Relaxed structures: Pb2CdS2Se

In Pb2CdS2Se, a fraction x of the Cd atoms was replaced by Hg. Every composition used one cell of 12 atoms with 2 of these sites, and the atoms and the lattice relaxed.

Pb2CdS2Se (P1), relaxed in MS1 (VASP):
12
Lattice="-0.0019 4.4041 -4.3717 1.9927 -3.8947 -4.343 -9.102 -0.0026 0.0536" pbc="T T T"
Pb -7.108 0.51 -8.614
S -4.627 1.102 -7.529
Pb -1.958 1.752 -7.185
Cd -4.53 -1.053 -6.073
S -7.041 -1.696 -5.988
S -8.039 2.453 -6.002
Se -2.173 -0.521 -4.811
Se -3.17 3.629 -4.826
Pb -8.103 0.255 -4.257
S -5.623 0.847 -3.172
Pb -2.954 1.498 -2.827
Cd -5.525 -1.308 -1.716

Pb2CdS2Se (P1), relaxed in LDA (CP2K):
12
Lattice="-0.0214 4.2752 -4.1132 1.9203 -3.7843 -4.0806 -8.9144 -0.0155 -0.0032" pbc="T T T"
Pb 1.85 0.489 -8.091
S -4.543 1.058 -7.225
Pb -1.921 1.704 -6.686
S -6.997 -1.68 -5.778
S -7.968 2.35 -5.794
Cd -4.492 -1.046 -5.678
Se -2.094 -0.491 -4.555
Se -3.065 3.539 -4.571
Pb 0.901 0.244 -3.994
S -5.493 0.812 -3.128
Pb -2.87 1.459 -2.589
Cd -5.441 -1.291 -1.581

Pb4CdHgS4Se2 (P1), relaxed in PBEsol (our DFT code):
12
Lattice="-0.028 4.3605 -4.2111 1.9554 -3.868 -4.1841 -8.9769 0.0148 0.0153" pbc="T T T"
Pb 1.882 0.485 -8.291
S -4.565 1.061 -7.35
Pb -1.926 1.738 -6.826
S -6.993 -1.68 -5.862
Cd -4.492 -1.056 -5.868
S -8.01 2.433 -5.893
Se -3.13 3.614 -4.667
Se -2.139 -0.504 -4.647
Pb 0.923 0.248 -4.091
S -5.536 0.881 -3.156
Pb -2.889 1.503 -2.627
Hg -5.455 -1.298 -1.739

Pb4CdHgS4Se2 (P1), relaxed in MS1 (VASP):
12
Lattice="0.0218 4.4199 -4.4397 2.0184 -3.902 -4.4157 -9.0669 0.0079 0.1156" pbc="T T T"
S -4.564 1.085 -7.597
Pb -1.911 1.765 -7.303
Cd -4.457 -1.055 -6.13
S -6.966 -1.678 -6.006
S -7.973 2.489 -6.044
Se -3.161 3.639 -4.86
Se -2.142 -0.518 -4.824
Pb -7.032 -3.875 -4.288
Pb -8.024 0.281 -4.295
S -5.584 0.879 -3.169
Pb -2.923 1.506 -2.866
Hg -5.492 -1.313 -1.691

Pb4CdHgS4Se2 (P1), relaxed in HSE06 (our DFT code):
12
Lattice="0.012 4.3924 -4.3947 2.0098 -3.9045 -4.3937 -9.0869 0.0045 0.091" pbc="T T T"
Pb -7.03 0.506 -8.668
S -4.591 1.066 -7.56
Pb -1.953 1.727 -7.253
Cd -4.486 -1.084 -6.114
S -6.984 -1.687 -5.981
S -7.989 2.469 -5.996
Se -2.173 -0.525 -4.822
Se -3.188 3.622 -4.833
Pb -8.039 0.252 -4.269
S -5.603 0.866 -3.169
Pb -2.956 1.481 -2.852
Hg -5.513 -1.324 -1.699

Pb4CdHgS4Se2 (P1), relaxed in LDA (CP2K):
12
Lattice="-0.0154 4.2794 -4.1326 1.9265 -3.7843 -4.0997 -8.9 -0.0122 0.013" pbc="T T T"
Pb 1.855 0.486 -8.132
S -4.514 1.04 -7.256
Pb -1.903 1.705 -6.703
S -6.972 -1.678 -5.767
S -7.967 2.354 -5.795
Cd -4.47 -1.041 -5.691
Se -3.052 3.547 -4.561
Se -2.084 -0.492 -4.544
Pb 0.909 0.25 -4.013
S -5.475 0.847 -3.145
Pb -2.858 1.468 -2.588
Hg -5.425 -1.286 -1.655

Pb2HgS2Se (P1), relaxed in r2SCAN (our DFT code):
12
Lattice="0.0066 4.4183 -4.3839 2.0156 -3.9137 -4.3664 -9.0741 0.0197 0.0954" pbc="T T T"
Pb -7.028 0.533 -8.614
S -4.572 1.114 -7.56
Pb -1.929 1.762 -7.198
Hg -4.49 -1.064 -6.056
S -6.992 -1.679 -5.975
S -7.996 2.487 -5.984
Se -2.163 -0.513 -4.796
Se -3.168 3.653 -4.805
Pb -8.039 0.281 -4.238
S -5.583 0.861 -3.184
Pb -2.941 1.51 -2.823
Hg -5.501 -1.316 -1.681

Pb2HgS2Se (P1), relaxed in PBEsol (our DFT code):
12
Lattice="-0.0286 4.3753 -4.225 1.9639 -3.8844 -4.201 -8.9618 0.0285 0.0281" pbc="T T T"
Pb 1.889 0.486 -8.326
S -4.548 1.106 -7.376
Pb -1.91 1.754 -6.842
S -6.994 -1.678 -5.866
Hg -4.47 -1.051 -5.944
S -7.99 2.451 -5.878
Se -3.125 3.63 -4.653
Se -2.129 -0.5 -4.641
Pb 0.922 0.241 -4.113
S -5.516 0.861 -3.163
Pb -2.877 1.508 -2.629
Hg -5.438 -1.296 -1.731

Pb2HgS2Se (P1), relaxed in HSE06 (our DFT code):
12
Lattice="0.0293 4.4028 -4.4618 2.0313 -3.907 -4.4616 -9.0726 0.0127 0.137" pbc="T T T"
S -4.551 1.101 -7.639
Pb -1.917 1.736 -7.372
Hg -4.457 -1.074 -6.163
S -6.939 -1.672 -6.021
S -7.94 2.483 -6.021
Se -2.171 -0.523 -4.865
Se -3.172 3.632 -4.865
Pb -6.988 -3.882 -4.314
Pb -7.988 0.273 -4.314
S -5.581 0.853 -3.178
Pb -2.947 1.488 -2.91
Hg -5.487 -1.322 -1.701

Pb2HgS2Se (P1), relaxed in LDA (CP2K):
12
Lattice="-0.0187 4.2878 -4.1552 1.9333 -3.7979 -4.127 -8.879 0.0039 0.0229" pbc="T T T"
Pb 1.861 0.484 -8.18
S -4.495 1.077 -7.297
Pb -1.888 1.718 -6.743
S -6.964 -1.671 -5.771
Hg -4.446 -1.038 -5.804
S -7.94 2.372 -5.785
Se -3.056 3.556 -4.562
Se -2.08 -0.487 -4.548
Pb 0.903 0.239 -4.039
S -5.452 0.832 -3.156
Pb -2.845 1.473 -2.602
Hg -5.403 -1.283 -1.663
